Relaxed structures: YBi2O4Cl

A uniaxial stress strained YBi2O4Cl along [001]. Positive strain is tensile. The atoms and the rest of the lattice relaxed, so that the only stress is the imposed one.

YBi2O4Cl (P4/mmm), relaxed in PBE (VASP):
{"group": "P4/mmm", "cell": {"a": 3.895, "c": 9.084}, "sites": [["Bi", "2h", 0.5, 0.5, 0.2765], ["Cl", "1b", 0, 0, 0.5], ["O", "4i", 0, 0.5, 0.1524], ["Y", "1a", 0, 0, 0]]}

YBi2O4Cl (P4/mmm), relaxed in PBEsol (SIESTA):
{"group": "P4/mmm", "cell": {"a": 3.872, "c": 8.814}, "sites": [["Bi", "2h", 0.5, 0.5, 0.2851], ["Cl", "1b", 0, 0, 0.5], ["O", "4i", 0, 0.5, 0.1542], ["Y", "1a", 0, 0, 0]]}

YBi2O4Cl (P4/mmm), +0.75% uniaxial strain along [001], relaxed in PBE (VASP):
{"group": "P4/mmm", "cell": {"a": 3.893, "c": 9.153}, "sites": [["Bi", "2h", 0.5, 0.5, 0.2751], ["Cl", "1b", 0, 0, 0.5], ["O", "4i", 0, 0.5, 0.1516], ["Y", "1a", 0, 0, 0]]}

YBi2O4Cl (P4/mmm), +0.75% uniaxial strain along [001], relaxed in revTPSS (VASP):
{"group": "P4/mmm", "cell": {"a": 3.866, "c": 8.936}, "sites": [["Bi", "2h", 0.5, 0.5, 0.281], ["Cl", "1b", 0, 0, 0.5], ["O", "4i", 0, 0.5, 0.1549], ["Y", "1a", 0, 0, 0]]}

YBi2O4Cl (P4/mmm), +0.75% uniaxial strain along [001], relaxed in PBEsol (SIESTA):
{"group": "P4/mmm", "cell": {"a": 3.869, "c": 8.88}, "sites": [["Bi", "2h", 0.5, 0.5, 0.2839], ["Cl", "1b", 0, 0, 0.5], ["O", "4i", 0, 0.5, 0.1535], ["Y", "1a", 0, 0, 0]]}

YBi2O4Cl (P4/mmm), +1.5% uniaxial strain along [001], relaxed in PBE (VASP):
{"group": "P4/mmm", "cell": {"a": 3.89, "c": 9.221}, "sites": [["Bi", "2h", 0.5, 0.5, 0.2738], ["Cl", "1b", 0, 0, 0.5], ["O", "4i", 0, 0.5, 0.1509], ["Y", "1a", 0, 0, 0]]}

YBi2O4Cl (P4/mmm), +1.5% uniaxial strain along [001], relaxed in revTPSS (VASP):
{"group": "P4/mmm", "cell": {"a": 3.862, "c": 9.002}, "sites": [["Bi", "2h", 0.5, 0.5, 0.2797], ["Cl", "1b", 0, 0, 0.5], ["O", "4i", 0, 0.5, 0.1541], ["Y", "1a", 0, 0, 0]]}

YBi2O4Cl (P4/mmm), +1.5% uniaxial strain along [001], relaxed in PBEsol (SIESTA):
{"group": "P4/mmm", "cell": {"a": 3.865, "c": 8.946}, "sites": [["Bi", "2h", 0.5, 0.5, 0.2826], ["Cl", "1b", 0, 0, 0.5], ["O", "4i", 0, 0.5, 0.1528], ["Y", "1a", 0, 0, 0]]}

YBi2O4Cl (P4/mmm), +2.25% uniaxial strain along [001], relaxed in PBE (VASP):
{"group": "P4/mmm", "cell": {"a": 3.887, "c": 9.289}, "sites": [["Bi", "2h", 0.5, 0.5, 0.2724], ["Cl", "1b", 0, 0, 0.5], ["O", "4i", 0, 0.5, 0.1501], ["Y", "1a", 0, 0, 0]]}

YBi2O4Cl (P4/mmm), +2.25% uniaxial strain along [001], relaxed in revTPSS (VASP):
{"group": "P4/mmm", "cell": {"a": 3.859, "c": 9.069}, "sites": [["Bi", "2h", 0.5, 0.5, 0.2783], ["Cl", "1b", 0, 0, 0.5], ["O", "4i", 0, 0.5, 0.1534], ["Y", "1a", 0, 0, 0]]}

YBi2O4Cl (P4/mmm), +2.25% uniaxial strain along [001], relaxed in PBEsol (SIESTA):
{"group": "P4/mmm", "cell": {"a": 3.862, "c": 9.012}, "sites": [["Bi", "2h", 0.5, 0.5, 0.2813], ["Cl", "1b", 0, 0, 0.5], ["O", "4i", 0, 0.5, 0.152], ["Y", "1a", 0, 0, 0]]}

YBi2O4Cl (P4/mmm), +2.25% uniaxial strain along [001], other dimensions held, relaxed in PBE (VASP):
{"group": "P4/mmm", "cell": {"a": 3.895, "c": 9.289}, "sites": [["Bi", "2h", 0.5, 0.5, 0.272], ["Cl", "1b", 0, 0, 0.5], ["O", "4i", 0, 0.5, 0.15], ["Y", "1a", 0, 0, 0]]}

YBi2O4Cl (P4/mmm), +2.25% uniaxial strain along [001], other dimensions held, relaxed in revTPSS (VASP):
{"group": "P4/mmm", "cell": {"a": 3.869, "c": 9.069}, "sites": [["Bi", "2h", 0.5, 0.5, 0.2779], ["Cl", "1b", 0, 0, 0.5], ["O", "4i", 0, 0.5, 0.1533], ["Y", "1a", 0, 0, 0]]}

YBi2O4Cl (P4/mmm), +2.25% uniaxial strain along [001], other dimensions held, relaxed in PBEsol (SIESTA):
{"group": "P4/mmm", "cell": {"a": 3.872, "c": 9.012}, "sites": [["Bi", "2h", 0.5, 0.5, 0.2808], ["Cl", "1b", 0, 0, 0.5], ["O", "4i", 0, 0.5, 0.1519], ["Y", "1a", 0, 0, 0]]}
